Relaxed structures: UCuC2

Films of UCuC2 with (100) faces were cut to different thicknesses. Each has the bulk's composition, and bare surfaces. Indices refer to the conventional cell of the ordered crystal (P4/nmm). The in-plane lattice was held at the bulk's, and all atoms relaxed.

The (100) surface of UCuC2 (P4/nmm), 3.5 Å film, spin-polarized, relaxed in PBEsol:
8
Lattice="3.4678 0 0 0 7.4029 0 0 0 14.7339" pbc="T T F"
Cu 1.734 0.15 6.502
U 0 4.947 6.598
C 0 2.728 6.659
C 0 1.305 6.824
C 1.734 6.098 7.91
U 1.734 2.456 8.136
C 1.734 4.674 8.075
Cu 0 7.253 8.232

The (100) surface of UCuC2 (P4/nmm), 5.2 Å film, spin-polarized, relaxed in PBEsol:
12
Lattice="3.4678 0 0 0 7.4029 0 0 0 16.4677" pbc="T T F"
Cu 1.734 0.115 6.469
C 0 1.281 6.639
C 0 2.664 6.56
U 0 4.943 6.588
U 1.734 2.402 8.234
C 1.734 4.684 8.234
C 1.734 6.142 8.234
Cu 0 7.356 8.234
C 0 1.281 9.829
C 0 2.664 9.908
U 0 4.943 9.88
Cu 1.734 0.115 9.999
